Relaxed structures: Ga3Sc2AlN6

Films of Ga3Sc2AlN6 with (10-10) faces were cut to different thicknesses. Each has the bulk's composition, and bare surfaces. Indices refer to the conventional cell of the ordered crystal (P31m). On the hexagonal axes of the simpler crystal in which Sc and Al aren't told apart, (10-10) is of the type {11-20}. The in-plane lattice was held at the bulk's, and all atoms relaxed.

The (10-10) surface of Ga3Sc2AlN6 (P31m), 4.9 Å film, relaxed in PBEsol (Quantum ESPRESSO):
12
Lattice="5.7083 0 0 0 5.1452 0 0 0 16.2961" pbc="T T F"
Sc 2.886 2.626 6.445
N 2.896 0.608 6.539
N 4.813 3.195 6.607
Ga 4.603 5.033 6.785
Ga 1.912 0.019 8.148
N 0.059 0.691 8.148
Al 0.033 2.61 8.148
N 1.85 3.186 8.148
Ga 4.603 5.033 9.511
N 4.813 3.195 9.689
N 2.896 0.608 9.757
Sc 2.886 2.626 9.851

The (10-10) surface of Ga3Sc2AlN6 (P31m), 9.9 Å film, relaxed in PBEsol (Quantum ESPRESSO):
24
Lattice="5.7083 0 0 0 5.1452 0 0 0 21.2402" pbc="T T F"
Sc 2.839 2.635 6.374
N 2.88 0.636 6.578
N 4.735 3.202 6.648
Ga 4.554 5.031 6.92
N 1.801 3.194 8.049
Ga 1.871 0.003 8.112
Al 0.016 2.596 8.11
N 0.034 0.686 8.197
Sc 2.905 2.633 9.726
N 4.902 3.181 9.716
N 2.894 0.503 9.774
Ga 4.818 5.129 9.833
Ga 1.964 5.129 11.408
N 0.04 0.503 11.466
Sc 0.051 2.633 11.514
N 2.047 3.181 11.524
N 2.888 0.686 13.043
Ga 4.725 0.003 13.128
Al 2.871 2.596 13.13
N 4.655 3.194 13.192
Ga 1.7 5.031 14.32
N 1.881 3.202 14.593
N 0.026 0.636 14.662
Sc 5.694 2.635 14.867

The (10-10) surface of Ga3Sc2AlN6 (P31m), 14.8 Å film, relaxed in PBEsol (Quantum ESPRESSO):
36
Lattice="5.7083 0 0 0 5.1452 0 0 0 26.1843" pbc="T T F"
Sc 2.825 2.64 6.375
N 2.869 0.649 6.605
N 4.728 3.21 6.612
Ga 4.544 5.034 6.917
Ga 1.859 0.011 8.139
Al 5.706 2.604 8.083
N 1.785 3.203 8.051
N 0.018 0.696 8.199
Sc 2.878 2.633 9.73
N 4.864 3.198 9.671
N 2.869 0.506 9.813
Ga 4.793 5.139 9.831
Sc 0.036 2.623 11.437
N 0.037 0.505 11.468
N 2.018 3.172 11.537
Ga 1.96 5.123 11.486
N 2.885 0.662 13.092
Al 2.888 2.577 13.092
N 4.66 3.181 13.092
Ga 4.741 5.124 13.092
N 2.018 3.172 14.648
N 0.037 0.505 14.717
Sc 0.036 2.623 14.747
Ga 1.96 5.123 14.699
N 2.869 0.506 16.371
Ga 4.793 5.139 16.353
Sc 2.878 2.633 16.455
N 4.864 3.198 16.514
Ga 1.859 0.011 18.046
N 0.018 0.696 17.985
Al 5.706 2.604 18.102
N 1.785 3.203 18.133
Ga 4.544 5.034 19.267
N 2.869 0.649 19.579
N 4.728 3.21 19.572
Sc 2.825 2.64 19.809
